Orthorhombic Ba3Mg4Au4 from first principles

The starting structure is a calculated one from the Alexandria database (agm005701810).

Structure relaxed by r2SCAN in the program VASP. Relaxed separately: PBEsol (GPAW) and the machine-learned potential SevenNet-0.

Computing times, on virtual CPUs of a shared Intel Xeon server
Method | k-points | One run
r2SCAN (VASP) | 7×7×7 | not given
r2SCAN (GPAW) | 7×7×7 | 29 min on 8 CPUs
PBEsol (GPAW) | 7×7×7 | 10 min on 8 CPUs
OFR2 (VASP) | 7×7×7 | not given
v2-sregTM (VASP) | 7×7×7 | not given
SevenNet-0 | n/a | under 1 s on 1 CPU
One run is the wall time to compute the 11-atom cell from scratch, at fixed geometry with those k-points, plus any analysis of its bands, orbitals and charges, which differs between methods.

The density of states is a broadened average over interpolated bands, and can be 20% or more from the value at the Fermi level itself.

The crystal is orthorhombic (Immm). Its primitive cell in fractional coordinates:
a, b, c = 4.447, 8.495, 9.228 Å; α, β, γ = 117.41°, 103.94°, 90°
Mg 0.6803 0.9919 0.3606
Mg 0.3197 0.0081 0.6394
Mg 0.6803 0.3686 0.3606
Mg 0.3197 0.6314 0.6394
Ba 0 0 0
Ba 0.1161 0.6161 0.2322
Ba 0.8839 0.3839 0.7678
Au 0.5 0.7169 0
Au 0.5 0.2831 0
Au 0.7748 0.7748 0.5497
Au 0.2252 0.2252 0.4503

At 0 K, SevenNet-0 finds no imaginary vibration in a supercell of 44 atoms.

Formation energy (eV/atom): r2SCAN gives −0.624, PBEsol gives −0.570, SevenNet-0 gives −0.599
Volume per atom (Å³): r2SCAN gives 27.08, PBEsol gives 26.33, SevenNet-0 gives 28.08
Bulk modulus (GPa): SevenNet-0 gives 37
Density of states within 0.4 eV of E_F (states/eV per atom): r2SCAN gives 0.53, PBEsol gives 0.55

It has no band gap in r2SCAN.

The measured lattice constant a is 4.4795 Å (Reimann et al., 2024), while r2SCAN gives 4.447 Å. The measured lattice constant b is 8.4307 Å (Reimann et al., 2024), while r2SCAN gives 8.495 Å. The measured lattice constant c is 15.642 Å (Reimann et al., 2024), while r2SCAN gives 15.769 Å. The measured volume per atom is 26.85 Å³ (Reimann et al., 2024), while r2SCAN gives 27.08 Å³.